Relaxed structures: KBe2BO3F2

In KBe2BO3F2, one O atom in 12 was replaced by N, P or Cl. All runs used one cell of 36 atoms, in which the atoms and the lattice relaxed.

N substituting for O in KBe2BO3F2 (R32), 1 in 12, spin-polarized, relaxed in r2SCAN:
36
Lattice="0.0043 -5.1366 -6.2075 -4.4463 2.5721 -6.2075 4.404 2.5426 -6.1907" pbc="T T T"
B -2.248 -1.264 -15.425
O 0.804 -1.302 -15.43
O -1.572 -0.07 -15.358
Be -0.016 -0.021 -14.807
F 0.039 -0.042 -13.287
K -2.227 1.248 -12.407
K 2.215 1.226 -12.269
F -2.242 -1.358 -11.526
F 2.244 -1.49 -11.398
F -0.067 2.638 -11.369
Be -2.233 -1.301 -10.006
Be 2.204 -1.321 -9.887
Be -0.056 2.596 -9.847
O -1.412 0.022 -9.456
O 3.007 0.046 -9.475
O -1.534 -2.652 -9.383
O 0.653 -1.172 -9.365
B -0.04 0.01 -9.388
B -2.232 -3.828 -9.311
O 0.83 -3.826 -9.261
N -3.767 -1.169 -9.311
O 0.635 1.201 -9.345
O -1.574 2.681 -9.241
O -3.806 1.251 -9.13
Be -0.033 -2.529 -8.759
Be 2.161 1.276 -8.79
Be -2.221 1.263 -8.719
F 2.202 1.172 -7.275
F -0.064 -2.499 -7.237
F -2.095 1.144 -7.208
K 0.023 2.48 -6.199
F 0.068 -0.061 -5.123
Be -0.003 0.027 -3.608
B -0.039 -2.498 -3.104
O -1.551 0.123 -3.104
K 0.014 -0.044 -0.129

N substituting for O in KBe2BO3F2 (R32), 1 in 12, spin-polarized, relaxed in PBE:
36
Lattice="0.0083 -5.1718 -6.5278 -4.4747 2.5931 -6.5278 4.4439 2.5657 -6.5176" pbc="T T T"
B -2.25 -1.273 -16.241
O 0.827 -1.308 -16.244
O -1.568 -0.072 -16.189
Be -0.003 -0.014 -15.624
F 0.039 -0.03 -14.082
K -2.238 1.272 -13.051
K 2.246 1.25 -12.944
F -2.249 -1.351 -12.019
F 2.254 -1.471 -11.914
F -0.054 2.66 -11.887
Be -2.242 -1.306 -10.477
Be 2.227 -1.325 -10.38
Be -0.044 2.614 -10.345
O -1.537 -2.673 -9.857
O -1.409 0.02 -9.912
B -0.028 0.01 -9.86
O 3.042 0.043 -9.945
B -2.24 -3.857 -9.792
N -3.785 -1.181 -9.792
O 0.668 -1.181 -9.837
O 0.652 1.208 -9.834
O 0.846 -3.856 -9.739
O -1.576 2.7 -9.736
O -3.822 1.256 -9.628
Be 2.188 1.289 -9.267
Be -0.023 -2.55 -9.228
Be -2.23 1.278 -9.194
F -0.057 -2.518 -7.686
F -2.117 1.182 -7.66
F 2.22 1.195 -7.73
K 0.023 2.514 -6.523
F 0.066 -0.048 -5.315
Be 0 0.026 -3.778
B -0.031 -2.525 -3.264
O -1.559 0.121 -3.264
K 0.005 -0.044 -0.102

P substituting for O in KBe2BO3F2 (R32), 1 in 12, spin-polarized, relaxed in r2SCAN:
36
Lattice="0.2101 -5.2923 -6.8391 -4.3243 2.4146 -6.5113 4.6071 2.3277 -6.7453" pbc="T T T"
B 2.581 -1.732 -16.688
O 1.207 -1.723 -16.621
Be 0.405 -0.364 -16.272
F 0.686 0.165 -14.894
K -1.594 0.748 -13.459
F -0.996 -1.583 -12.294
F 2.159 -1.591 -12.083
F 0.228 2.281 -11.951
P -3.759 -1.27 -11.389
Be -1.612 -1.594 -10.913
Be 2.319 -1.53 -10.576
B 4.472 -0.148 -10.392
Be 0.142 2.312 -10.428
O 1.081 -4.08 -10.056
B 2.452 -4.101 -10.119
O -1.304 -2.904 -10.059
O -1.211 -0.249 -10.076
O 3.125 -2.903 -10.034
O 3.148 -0.22 -10.049
O 0.857 -1.416 -9.854
B 0.158 -0.236 -9.9
O -1.414 2.417 -9.908
O 0.807 0.959 -9.784
O 3.064 2.381 -9.784
Be 0.21 -2.842 -9.425
Be -2.07 0.981 -9.377
Be 2.362 0.988 -9.307
F 0.168 -2.966 -7.922
F -1.878 0.905 -7.853
F 2.436 0.85 -7.778
K -4.148 1.981 -6.959
K 0.34 2.105 -6.704
K -1.825 -1.617 -6.62
F -0.161 -0.034 -5.257
Be -0.038 -0.023 -3.745
O 0.643 -1.426 -3.191

P substituting for O in KBe2BO3F2 (R32), 1 in 12, spin-polarized, relaxed in PBE:
36
Lattice="0.2277 -5.3201 -7.0121 -4.3446 2.4538 -6.686 4.666 2.37 -6.9493" pbc="T T T"
B 2.652 -1.698 -17.156
O 1.268 -1.689 -17.108
Be 0.45 -0.335 -16.724
F 0.721 0.159 -15.317
K -1.554 0.795 -13.807
F -1.031 -1.577 -12.577
F 2.205 -1.549 -12.397
F 0.212 2.341 -12.268
P -3.773 -1.273 -11.648
Be -1.619 -1.581 -11.163
Be 2.371 -1.506 -10.874
B 4.541 -0.122 -10.685
Be 0.165 2.361 -10.727
B 2.501 -4.109 -10.395
O 1.121 -4.087 -10.32
O -1.287 -2.901 -10.303
O 3.18 -2.901 -10.338
O -1.19 -0.223 -10.331
O 3.211 -0.191 -10.33
B 0.191 -0.209 -10.188
O -1.396 2.468 -10.171
O 0.894 -1.398 -10.146
O 0.848 0.995 -10.098
O 3.12 2.434 -10.083
Be 0.251 -2.832 -9.682
Be -2.062 1.021 -9.636
Be 2.41 1.032 -9.595
F 0.239 -2.936 -8.157
F -1.892 0.946 -8.094
F 2.467 0.904 -8.048
K -4.164 2.022 -7.101
K -1.792 -1.636 -6.822
K 0.351 2.144 -6.834
F -0.156 -0.011 -5.373
Be -0.028 -0.011 -3.844
O 0.662 -1.428 -3.301

Cl substituting for O in KBe2BO3F2 (R32), 1 in 12, spin-polarized, relaxed in r2SCAN:
36
Lattice="0.0873 -5.1862 -6.8145 -4.3603 2.3854 -6.591 4.5408 2.3861 -6.7179" pbc="T T T"
B 2.367 -1.536 -16.859
O 0.993 -1.514 -16.757
O -1.395 -0.4 -16.458
Be 0.14 -0.374 -16.014
F 0.448 -0.235 -14.575
K -1.909 0.954 -13.423
K 2.522 0.813 -13.202
F -0.998 -1.299 -12.355
F 2.14 -1.652 -12.068
F 0.024 2.373 -12.049
Cl -3.687 -1.12 -11.685
Be -1.72 -1.393 -11.045
Be 2.243 -1.474 -10.567
Be 0.031 2.379 -10.522
O -1.459 -2.766 -10.262
O -1.301 -0.173 -10.068
O 3.091 -0.16 -10.138
O 0.913 -3.974 -10.042
B 2.28 -3.973 -10.014
B 0.071 -0.157 -9.96
B 4.46 -0.216 -9.983
O 2.962 2.46 -10.015
O 0.758 -1.335 -9.881
O 0.741 1.032 -9.945
O -1.479 2.425 -9.886
O -3.734 0.958 -9.688
Be 0.009 -2.723 -9.493
Be 2.285 1.083 -9.471
Be -2.14 1.006 -9.327
F -0.19 -2.851 -7.996
F 2.353 0.998 -7.935
F -1.959 0.945 -7.802
K -4.337 2.056 -7.012
K 0.308 2.179 -6.736
F 0.077 -0.145 -5.337
Be -0.006 -0.071 -3.821

Cl substituting for O in KBe2BO3F2 (R32), 1 in 12, spin-polarized, relaxed in PBE:
36
Lattice="0.1239 -5.2188 -7.0402 -4.3642 2.4025 -6.7876 4.6263 2.4094 -6.9699" pbc="T T T"
B 2.482 -1.53 -17.397
O 1.098 -1.504 -17.296
O -1.319 -0.395 -17.039
Be 0.222 -0.348 -16.567
F 0.492 -0.209 -15.1
K -1.787 0.943 -13.841
K 2.676 0.805 -13.731
F -1.003 -1.388 -12.738
F 2.206 -1.607 -12.456
F 0.082 2.423 -12.393
Cl -3.677 -1.109 -12.032
Be -1.685 -1.417 -11.388
Be 2.317 -1.467 -10.936
Be 0.092 2.412 -10.85
O -1.424 -2.775 -10.553
O 3.182 -0.154 -10.482
O 0.978 -3.998 -10.379
B 2.355 -3.995 -10.373
O -1.247 -0.161 -10.446
B 4.563 -0.214 -10.381
B 0.133 -0.148 -10.315
O 0.809 1.047 -10.276
O 3.046 2.491 -10.323
O 0.82 -1.337 -10.24
O -1.437 2.447 -10.213
O -3.711 0.957 -10.02
Be 0.078 -2.733 -9.813
Be 2.367 1.095 -9.789
Be -2.1 1.01 -9.669
F -0.081 -2.852 -8.293
F 2.437 1.001 -8.235
F -1.914 0.923 -8.128
K -4.284 2.047 -7.2
K 0.364 2.184 -6.927
F 0.027 -0.11 -5.458
Be -0.007 -0.062 -3.925
